Computed properties of MgCdNF (P3m1)

This crystal was derived from MgZnNF (P3m1; itself made from ZnO by substitution) by replacing Zn by Cd.

How was it computed?
We optimised the atoms and lattice with plane-wave PBEsol in VASP, keeping the symmetry. For comparison we relaxed it with the machine-learned potential SevenNet-0.

Computing times, on virtual CPUs of a shared server
Method | k-points | One run
PBEsol (VASP) | 12×12×7 | not given
r2SCAN (Quantum ESPRESSO) | 12×12×7 | 3.3 min on 4 CPUs
SevenNet-0 | n/a | under 1 s on 1 CPU
One run is the wall time to compute the 4-atom cell from scratch, at fixed geometry with those k-points, plus any analysis of its bands, orbitals and charges, which differs between methods.

Where are the atoms?
The crystal is trigonal (P3m1). Its primitive cell in JSON:
{"lattice_angstrom": [[3.5095, 0.0, 0.0], [-1.7547, 3.0393, 0.0], [0.0, 0.0, 5.7346]], "species": ["N", "F", "Mg", "Cd"], "fractional": [[0.6667, 0.3333, 0.4063], [0.0, 0.0, 0.8308], [0.0, 0.0, 0.4767], [0.6667, 0.3333, 0.0468]]}

Mg has 1 F at 2.03 and 3 N at 2.07 Å; Cd has 3 F at 2.37 and 1 N at 2.06 Å.

What does the calculation predict?
Property | PBEsol | SevenNet-0
Formation energy (eV/atom) | −0.971 | −0.960
Volume per atom (Å³) | 15.29 | 15.83
Bulk modulus (GPa) | n/a | 67
Shear modulus (GPa) | n/a | 20
Debye temperature from elasticity (K) | n/a | 281
Highest TO phonon at Γ (cm⁻¹) | 562 | 525

It has no band gap in PBEsol.

What is known of its stability?
At 0 K, PBEsol finds no imaginary vibration at the zone centre.